Relaxed structures: La2Ti2SiO9

One point defect at a time was put into La2Ti2SiO9: Ti vacancy (site 1 of 2); Si-on-Ti antisite (site 1 of 2); La vacancy (7-fold site). The perfect cell has 28 atoms. Its lattice was held, and the atoms relaxed.

A neutral Ti vacancy (site 1 of 2) in La2Ti2SiO9 (C2/m), 28-atom cell, spin-polarized, relaxed in PBEsol (VASP):
27
Lattice="0 5.72 0 -2.7572 0 7.0863 8.4765 -2.86 0.0227" pbc="T T T"
Ti 0 1.359 0
Si 5.71 0.08 0.134
O 1.956 1.512 0.087
O 2.039 4.378 0.169
O 3.981 2.861 0.946
O -0.039 0.131 1.402
O -0.06 2.605 1.51
O 5.243 0.111 1.695
La 2.629 0.009 2.126
La 5.954 2.773 2.058
Ti 0.192 2.849 3.324
O 1.427 4.211 3.432
O 4.311 -1.433 3.517
O -1.379 1.513 3.543
O -1.379 4.089 3.543
O 1.408 1.427 3.592
O 4.292 1.351 3.677
Ti 5.527 -0.011 3.785
La 3.091 2.869 4.982
La -0.234 -0.087 5.051
O 0.476 2.971 5.414
O 5.779 -0.255 5.599
O 5.758 2.991 5.707
O 1.739 0.001 6.162
O 3.68 1.518 6.94
O 3.763 -1.348 7.022
Si 0.009 2.94 6.975

A neutral Si-on-Ti antisite (site 1 of 2) in La2Ti2SiO9 (C2/m), 28-atom cell, relaxed in PBEsol (VASP):
28
Lattice="0 5.72 0 -2.7572 0 7.0863 8.4765 -2.86 0.0227" pbc="T T T"
Ti 0 1.248 0
Si 0 4.252 0
Si 5.74 0.036 0.14
O 1.962 1.44 0.096
O 1.783 4.253 0.097
O 3.877 3.048 1.01
O -0.05 2.931 1.242
O -0.082 5.582 1.224
O 5.208 0.098 1.672
La 2.757 -0.064 2.168
La 5.826 2.836 2.186
Ti 0.135 2.866 3.121
O 1.368 1.475 3.399
O 1.405 4.215 3.422
O -1.379 1.579 3.543
O -1.379 4.127 3.543
O 4.352 -1.385 3.71
O 4.314 1.355 3.687
Ti 5.584 0.006 3.988
La -0.107 -0.024 4.923
La 2.962 2.796 4.941
O 0.512 2.958 5.437
O 5.769 0.071 5.867
O 5.802 2.722 5.885
O 1.842 0.188 6.099
O 3.758 -1.42 7.013
O 3.936 1.393 7.012
Si -0.02 2.896 6.969

A neutral La vacancy (7-fold site) in La2Ti2SiO9 (C2/m), 28-atom cell, spin-polarized, relaxed in PBEsol (VASP):
27
Lattice="0 5.72 0 -2.7572 0 7.0863 8.4765 -2.86 0.0227" pbc="T T T"
Ti 0.059 1.37 0.019
Ti 0.059 4.35 0.019
Si 5.673 0 0.212
O 4.289 2.86 0.415
O -0.122 0 1.272
O 0.084 2.86 1.34
O 5.326 0 1.803
La 5.756 2.86 2.155
Ti -0.079 2.86 3.165
O 7.053 -1.294 3.535
O 7.053 1.294 3.535
O 1.3 1.536 3.73
O 1.3 4.184 3.73
O 4.37 -1.492 3.753
O 4.37 1.492 3.753
Ti 5.432 0 3.878
La -0.187 0 5.001
La 2.991 2.86 5.095
O 0.369 2.86 5.185
O 5.702 0 5.762
O 5.819 2.86 5.843
O 1.772 0 6.184
Si 0.088 2.86 6.847
O -0.775 1.495 7.034
O -0.775 4.225 7.034
O 3.818 -1.372 7.069
O 3.818 1.372 7.069
